Relaxed structures: WMoSe2Te2

In WMoSe2Te2, one Te atom in 8 (next to 3 Mo) was replaced by As, Sb or Bi. All runs used one cell of 24 atoms, in which the atoms and the lattice relaxed.

As substituting for Te (next to 3 Mo) in WMoSe2Te2 (P3m1), 1 in 8, relaxed in PBE+D3(BJ) (GPAW):
{"group": "P3m1", "cell": {"a": 6.752, "c": 13.027}, "sites": [["As", "1a", 0, 0, 0.3686], ["Mo", "1b", "1/3", "2/3", 0.236], ["Mo", "3d", 0.3262, 0.1631, 0.2358], ["Se", "1a", 0, 0, 0.1105], ["Se", "1b", "1/3", "2/3", 0.8893], ["Se", "3d", 0.0001, 0.5, 0.1143], ["Se", "3d", 0.3336, 0.1668, 0.8898], ["Te", "1b", "1/3", "2/3", 0.6206], ["Te", "3d", 0.3319, 0.166, 0.6194], ["Te", "3d", 0.5004, 0.0009, 0.3789], ["W", "1a", 0, 0, 0.7654], ["W", "3d", 0.5005, 0.001, 0.765]]}

Sb substituting for Te (next to 3 Mo) in WMoSe2Te2 (P3m1), 1 in 8, relaxed in PBE+D3(BJ) (GPAW):
{"group": "P3m1", "cell": {"a": 6.765, "c": 13.116}, "sites": [["Mo", "1b", "1/3", "2/3", 0.234], ["Mo", "3d", 0.3311, 0.1656, 0.2331], ["Sb", "1a", 0, 0, 0.3837], ["Se", "1a", 0, 0, 0.1116], ["Se", "1b", "1/3", "2/3", 0.8892], ["Se", "3d", 0.0003, 0.5002, 0.1122], ["Se", "3d", 0.333, 0.1665, 0.8893], ["Te", "1b", "1/3", "2/3", 0.6218], ["Te", "3d", 0.3337, 0.1669, 0.6214], ["Te", "3d", 0.5003, 0.0006, 0.3764], ["W", "1a", 0, 0, 0.7652], ["W", "3d", 0.5001, 0.0002, 0.7658]]}

Bi substituting for Te (next to 3 Mo) in WMoSe2Te2 (P3m1), 1 in 8, relaxed in PBE+D3(BJ) (GPAW):
{"group": "P3m1", "cell": {"a": 6.766, "c": 13.228}, "sites": [["Bi", "1a", 0, 0, 0.3911], ["Mo", "1b", "1/3", "2/3", 0.2329], ["Mo", "3d", 0.3304, 0.1652, 0.2315], ["Se", "1a", 0, 0, 0.1106], ["Se", "1b", "1/3", "2/3", 0.8894], ["Se", "3d", 0.333, 0.1665, 0.8891], ["Se", "3d", 0.5002, 0.0005, 0.1113], ["Te", "1b", "1/3", "2/3", 0.6232], ["Te", "3d", 0.3346, 0.1673, 0.6238], ["Te", "3d", 0.5002, 0.0004, 0.3738], ["W", "1a", 0, 0, 0.7656], ["W", "3d", 0.0006, 0.5003, 0.7663]]}
